Relaxed structures: ZrNbGa

In ZrNbGa, a fraction x of the Ga atoms was replaced by Al. Every composition used one cell of 12 atoms with 4 of these sites, and the atoms and the lattice relaxed.

ZrNbGa (started in I4/mmm), relaxed in r2SCAN+SOC (our DFT code):
{"group": "Fmmm", "cell": {"a": 5.456, "b": 5.458, "c": 15.226}, "sites": [["Ga", "8i", 0, 0, 0.3657], ["Nb", "8e", 0.25, 0.25, 0], ["Zr", "8i", 0, 0, 0.1782]]}

ZrNbGa (started in I4/mmm), relaxed in mBEEF (VASP):
{"group": "Fmmm", "cell": {"a": 5.43, "b": 5.433, "c": 15.19}, "sites": [["Ga", "8i", 0, 0, 0.3663], ["Nb", "8e", 0.25, 0.25, 0], ["Zr", "8i", 0, 0, 0.1785]]}

ZrNbGa (started in I4/mmm), relaxed in HSE12s (our DFT code):
{"group": "Fmmm", "cell": {"a": 5.447, "b": 5.448, "c": 15.23}, "sites": [["Ga", "8i", 0, 0, 0.3664], ["Nb", "8e", 0.25, 0.25, 0], ["Zr", "8i", 0, 0, 0.1781]]}

Zr4Nb4AlGa3 (Amm2), relaxed in PBEsol (our DFT code):
{"group": "Amm2", "cell": {"a": 5.424, "b": 5.423, "c": 15.123}, "sites": [["Al", "2a", 0, 0, 0.3657], ["Ga", "2a", 0, 0, 0.6345], ["Ga", "2b", 0.5, 0, 0.1342], ["Ga", "2b", 0.5, 0, 0.866], ["Nb", "8f", 0.2497, 0.2496, 0.5003], ["Zr", "2a", 0, 0, 0.1776], ["Zr", "2a", 0, 0, 0.8213], ["Zr", "2b", 0.5, 0, 0.3211], ["Zr", "2b", 0.5, 0, 0.6784]]}

Zr4Nb4AlGa3 (Amm2), relaxed in HSE12s (our DFT code):
{"group": "Amm2", "cell": {"a": 5.459, "b": 5.457, "c": 15.262}, "sites": [["Al", "2a", 0, 0, 0.3669], ["Ga", "2a", 0, 0, 0.6335], ["Ga", "2b", 0.5, 0, 0.1333], ["Ga", "2b", 0.5, 0, 0.8669], ["Nb", "8f", 0.2496, 0.2497, 0.5001], ["Zr", "2a", 0, 0, 0.1777], ["Zr", "2a", 0, 0, 0.8217], ["Zr", "2b", 0.5, 0, 0.3215], ["Zr", "2b", 0.5, 0, 0.678]]}

Zr2Nb2AlGa (Cmcm), relaxed in PBEsol (our DFT code):
{"group": "Cmcm", "cell": {"a": 5.435, "b": 15.173, "c": 5.435}, "sites": [["Al", "4c", 0, 0.1161, 0.25], ["Ga", "4c", 0, 0.3839, 0.25], ["Nb", "8d", 0.25, 0.25, 0], ["Zr", "4c", 0, 0.0719, 0.75], ["Zr", "4c", 0, 0.4289, 0.75]]}

Zr2Nb2AlGa (Cmcm), relaxed in r2SCAN+SOC (our DFT code):
{"group": "Cmcm", "cell": {"a": 5.481, "b": 15.312, "c": 5.481}, "sites": [["Al", "4c", 0, 0.1166, 0.25], ["Ga", "4c", 0, 0.3836, 0.25], ["Nb", "8d", 0.25, 0.25, 0], ["Zr", "4c", 0, 0.0719, 0.75], ["Zr", "4c", 0, 0.4285, 0.75]]}

Zr2Nb2AlGa (Cmcm), relaxed in mBEEF (VASP):
{"group": "Cmcm", "cell": {"a": 5.454, "b": 15.25, "c": 5.449}, "sites": [["Al", "4c", 0, 0.1168, 0.25], ["Ga", "4c", 0, 0.3835, 0.25], ["Nb", "8d", 0.25, 0.25, 0], ["Zr", "4c", 0, 0.0716, 0.75], ["Zr", "4c", 0, 0.4286, 0.75]]}

Zr2Nb2AlGa (Cmcm), relaxed in HSE12s (our DFT code):
{"group": "Cmcm", "cell": {"a": 5.469, "b": 15.296, "c": 5.469}, "sites": [["Al", "4c", 0, 0.1172, 0.25], ["Ga", "4c", 0, 0.383, 0.25], ["Nb", "8d", 0.25, 0.25, 0], ["Zr", "4c", 0, 0.072, 0.75], ["Zr", "4c", 0, 0.4283, 0.75]]}

Zr2Nb2AlGa (Cmcm), relaxed in HSE06 (our DFT code):
{"group": "Cmcm", "cell": {"a": 5.466, "b": 15.298, "c": 5.465}, "sites": [["Al", "4c", 0, 0.117, 0.25], ["Ga", "4c", 0, 0.3831, 0.25], ["Nb", "8d", 0.25, 0.25, 0], ["Zr", "4c", 0, 0.0719, 0.75], ["Zr", "4c", 0, 0.4284, 0.75]]}

Zr4Nb4Al3Ga (Amm2), relaxed in HSE12s (our DFT code):
{"group": "Amm2", "cell": {"a": 5.478, "b": 5.478, "c": 15.337}, "sites": [["Al", "2a", 0, 0, 0.3679], ["Al", "2b", 0.5, 0, 0.1327], ["Al", "2b", 0.5, 0, 0.8677], ["Ga", "2a", 0, 0, 0.6326], ["Nb", "8f", 0.2504, 0.2497, 0.0001], ["Zr", "2a", 0, 0, 0.1779], ["Zr", "2a", 0, 0, 0.8212], ["Zr", "2b", 0.5, 0, 0.3216], ["Zr", "2b", 0.5, 0, 0.6779]]}

ZrNbAl (I4/mmm), relaxed in r2SCAN (our DFT code):
{"group": "I4/mmm", "cell": {"a": 3.889, "c": 15.432}, "sites": [["Al", "4e", 0, 0, 0.3676], ["Nb", "4c", 0, 0.5, 0], ["Zr", "4e", 0, 0, 0.1789]]}

ZrNbAl (I4/mmm), relaxed in PBEsol (our DFT code):
{"group": "I4/mmm", "cell": {"a": 3.858, "c": 15.288}, "sites": [["Al", "4e", 0, 0, 0.3669], ["Nb", "4c", 0, 0.5, 0], ["Zr", "4e", 0, 0, 0.1788]]}

ZrNbAl (I4/mmm), relaxed in r2SCAN+SOC (our DFT code):
{"group": "I4/mmm", "cell": {"a": 3.89, "c": 15.424}, "sites": [["Al", "4e", 0, 0, 0.3675], ["Nb", "4c", 0, 0.5, 0], ["Zr", "4e", 0, 0, 0.1787]]}

ZrNbAl (I4/mmm), relaxed in mBEEF (VASP):
{"group": "I4/mmm", "cell": {"a": 3.87, "c": 15.338}, "sites": [["Al", "4e", 0, 0, 0.3676], ["Nb", "4c", 0, 0.5, 0], ["Zr", "4e", 0, 0, 0.1788]]}

ZrNbAl (I4/mmm), relaxed in HSE12s (our DFT code):
{"group": "I4/mmm", "cell": {"a": 3.88, "c": 15.383}, "sites": [["Al", "4e", 0, 0, 0.3681], ["Nb", "4c", 0, 0.5, 0], ["Zr", "4e", 0, 0, 0.1784]]}

ZrNbAl (I4/mmm), relaxed in HSE06 (our DFT code):
{"group": "I4/mmm", "cell": {"a": 3.877, "c": 15.393}, "sites": [["Al", "4e", 0, 0, 0.3679], ["Nb", "4c", 0, 0.5, 0], ["Zr", "4e", 0, 0, 0.1786]]}
